Relaxed structures: PdCu3

Hydrostatic pressure was applied to PdCu3. The atoms and the lattice relaxed at each pressure.

PdCu3 (P4/mmm), relaxed in r2SCAN (VASP):
{"group": "P4/mmm", "cell": {"a": 3.693, "c": 25.545}, "sites": [["Cu", "1d", 0.5, 0.5, 0.5], ["Cu", "2f", 0, 0.5, 0], ["Cu", "2g", 0, 0, 0.0714], ["Cu", "2g", 0, 0, 0.2146], ["Cu", "2h", 0.5, 0.5, 0.3571], ["Cu", "4i", 0, 0.5, 0.1432], ["Cu", "4i", 0, 0.5, 0.286], ["Cu", "4i", 0, 0.5, 0.4286], ["Pd", "1b", 0, 0, 0.5], ["Pd", "2g", 0, 0, 0.3571], ["Pd", "2h", 0.5, 0.5, 0.0718], ["Pd", "2h", 0.5, 0.5, 0.2148]]}

PdCu3 (P4/mmm), at 1.5 GPa, relaxed in PBEsol (VASP):
{"group": "P4/mmm", "cell": {"a": 3.659, "c": 25.371}, "sites": [["Cu", "1d", 0.5, 0.5, 0.5], ["Cu", "2f", 0, 0.5, 0], ["Cu", "2g", 0, 0, 0.0714], ["Cu", "2g", 0, 0, 0.2145], ["Cu", "2h", 0.5, 0.5, 0.3571], ["Cu", "4i", 0, 0.5, 0.1431], ["Cu", "4i", 0, 0.5, 0.2858], ["Cu", "4i", 0, 0.5, 0.4285], ["Pd", "1b", 0, 0, 0.5], ["Pd", "2g", 0, 0, 0.357], ["Pd", "2h", 0.5, 0.5, 0.0717], ["Pd", "2h", 0.5, 0.5, 0.2147]]}

PdCu3 (P4/mmm), at 3 GPa, relaxed in PBEsol (VASP):
{"group": "P4/mmm", "cell": {"a": 3.649, "c": 25.308}, "sites": [["Cu", "1d", 0.5, 0.5, 0.5], ["Cu", "2f", 0, 0.5, 0], ["Cu", "2g", 0, 0, 0.0714], ["Cu", "2g", 0, 0, 0.2145], ["Cu", "2h", 0.5, 0.5, 0.3571], ["Cu", "4i", 0, 0.5, 0.1431], ["Cu", "4i", 0, 0.5, 0.2858], ["Cu", "4i", 0, 0.5, 0.4285], ["Pd", "1b", 0, 0, 0.5], ["Pd", "2g", 0, 0, 0.357], ["Pd", "2h", 0.5, 0.5, 0.0717], ["Pd", "2h", 0.5, 0.5, 0.2147]]}

PdCu3 (P4/mmm), at 4.5 GPa, relaxed in PBEsol (VASP):
{"group": "P4/mmm", "cell": {"a": 3.639, "c": 25.242}, "sites": [["Cu", "1d", 0.5, 0.5, 0.5], ["Cu", "2f", 0, 0.5, 0], ["Cu", "2g", 0, 0, 0.0714], ["Cu", "2g", 0, 0, 0.2145], ["Cu", "2h", 0.5, 0.5, 0.3571], ["Cu", "4i", 0, 0.5, 0.1431], ["Cu", "4i", 0, 0.5, 0.2858], ["Cu", "4i", 0, 0.5, 0.4285], ["Pd", "1b", 0, 0, 0.5], ["Pd", "2g", 0, 0, 0.357], ["Pd", "2h", 0.5, 0.5, 0.0717], ["Pd", "2h", 0.5, 0.5, 0.2147]]}

PdCu3 (P4/mmm), at 4.5 GPa, relaxed in r2SCAN (VASP):
{"group": "P4/mmm", "cell": {"a": 3.662, "c": 25.336}, "sites": [["Cu", "1d", 0.5, 0.5, 0.5], ["Cu", "2f", 0, 0.5, 0], ["Cu", "2g", 0, 0, 0.0714], ["Cu", "2g", 0, 0, 0.2146], ["Cu", "2h", 0.5, 0.5, 0.3571], ["Cu", "4i", 0, 0.5, 0.1432], ["Cu", "4i", 0, 0.5, 0.2859], ["Cu", "4i", 0, 0.5, 0.4285], ["Pd", "1b", 0, 0, 0.5], ["Pd", "2g", 0, 0, 0.3571], ["Pd", "2h", 0.5, 0.5, 0.0718], ["Pd", "2h", 0.5, 0.5, 0.2148]]}
